Relaxed structures: HfZrO4

The amount of F in HfZrO4 was varied, by putting it in place of one O atom (next to 1 Hf and 2 Zr) in cells of 30, 12 and 6 atoms. In each cell the atoms and the lattice relaxed.

F substituting for O (next to 1 Hf and 2 Zr) in HfZrO4 (I-4m2), 5% F, relaxed in PBEsol (Quantum ESPRESSO):
30
Lattice="2.0114 6.0351 -5.2518 -6.027 2.0093 -5.2518 2.0114 6.0351 5.2518" pbc="T T T"
O -4 8.014 -8.384
Zr -3.992 5.993 -7.893
O -4.014 6.022 -5.741
O 0.01 6.069 -5.72
Hf -2.005 6.036 -5.259
Hf -2.008 10.054 -5.259
O -1.997 4.014 -4.789
O -2.006 8.045 -4.794
O -2.016 12.076 -4.789
O -2.011 6.045 -3.155
O -2.002 10.046 -3.155
O -2.024 2.041 -3.132
F 2.013 10.058 -3.063
Zr -2.032 4.062 -2.641
Zr 2.006 7.919 -2.596
Zr -2.006 8.045 -2.638
O -4.033 4.047 -2.124
O 0.001 4.023 -2.12
O 0.004 8.037 -2.109
O 0.02 12.044 -2.124
O -2.01 4.033 -0.489
O -2.006 8.045 -0.475
O 2.004 8.012 -0.468
Hf 0.001 4.023 -0.097
Hf -4.007 8.046 -0.004
Hf -0.006 8.044 -0.004
O -0.001 2.057 0.537
O 0.003 5.989 0.537
Zr 0.008 6.162 2.656
O 2.01 6.044 3.143

F substituting for O (next to 1 Hf and 2 Zr) in HfZrO4 (I-4m2), 12.5% F, relaxed in PBEsol (Quantum ESPRESSO):
12
Lattice="-4.0412 4.0878 0 -4.0433 -4.0899 0 -2.0217 -2.045 5.1884" pbc="T T T"
Hf -4.042 -0.001 0.007
O -4.044 -2.087 0.473
O -4.041 2.085 0.473
O -4.042 -0.001 2.129
F -4.043 -4.09 2.154
Zr -4.067 -1.952 2.586
Zr -4.018 1.949 2.586
O -6.064 -2.046 3.088
O -2.022 -2.045 3.067
O -4.05 -2.053 4.741
O -8.078 -2.039 4.741
Hf -2.022 -2.045 5.087

F substituting for O (next to 1 Hf and 2 Zr) in HfZrO4 (I-4m2), 25% F, spin-polarized, relaxed in PBEsol (Quantum ESPRESSO) (doubtful):
6
Lattice="0 -4.078 0 -4.0366 0 0 2.0183 -2.039 -5.3408" pbc="T T T"
O -2.018 -4.078 -4.81
F -2.018 -2.039 -3.232
Zr -2.018 -4.078 -2.656
O 0 -4.078 -2.139
O -2.018 -4.078 -0.417
Hf 0 -4.078 -0.098
